Fe4PdPtNi10 (P2/m)

Fe4PdPtNi10 was built from Fe2PdNi5 (Pbam) by replacing 50% of the Pd by Pt in an ordered pattern.

r2SCAN: meta-GGA DFT (VASP), gave the structure
PBEsol: plane-wave DFT (VASP), relaxed for itself
MACE-MPA-0: machine-learned potential, relaxed for itself

Computing times, on virtual CPUs of a shared Intel Xeon server
Method | k-points | One run
r2SCAN (VASP) | 7×3×9 | 9.7 min on 16 CPUs
PBEsol (VASP) | 7×3×9 | 4.8 min on 16 CPUs
MACE-MPA-0 | n/a | under 1 s on 1 CPU
One run is the wall time to compute the 16-atom cell from scratch, at fixed geometry with those k-points, plus any analysis of its bands, orbitals and charges, which differs between methods.

r2SCAN tends to overstate a metal's moments. The density of states is a broadened average over interpolated bands, and can be 20% or more from the value at the Fermi level itself. The spins were started parallel, and another order may lie lower.

data_Fe4PdPtNi10
_symmetry_space_group_name_H-M 'P2/m'
_symmetry_Int_Tables_number 10
_cell_length_a 5.086
_cell_length_b 3.57
_cell_length_c 10.145
_cell_angle_alpha 90
_cell_angle_beta 90.19
_cell_angle_gamma 90
loop_
_atom_site_label
_atom_site_fract_x
_atom_site_fract_y
_atom_site_fract_z
Fe1 0.2404 0 0.1298
Fe2 0.2602 0 0.6307
Ni1 0 0.5 0
Ni2 0.5 0.5 0.5
Ni3 0.7575 0 0.1287
Ni4 0.2568 0 0.3709
Ni5 0.0013 0.5 0.2466
Ni6 0.5009 0.5 0.2523
Pt1 0 0.5 0.5
Pd1 0.5 0.5 0

Property | Method and value
Formation energy (eV/atom) | r2SCAN gives −0.141, PBEsol gives −0.084, MACE-MPA-0 gives −0.095
Spin moment per atom (μB) | r2SCAN gives 1.28, PBEsol gives 1.18
Volume per atom (Å³) | r2SCAN gives 11.51, PBEsol gives 11.25, MACE-MPA-0 gives 11.83
Bulk modulus (GPa) | MACE-MPA-0 gives 206
Density of states within 0.4 eV of E_F (states/eV per atom) | r2SCAN gives 0.66, PBEsol gives 0.89

It has no band gap in r2SCAN, and the states at the Fermi level are mainly Ni d.

At 0 K, MACE-MPA-0 finds no imaginary vibration in a supercell of 64 atoms.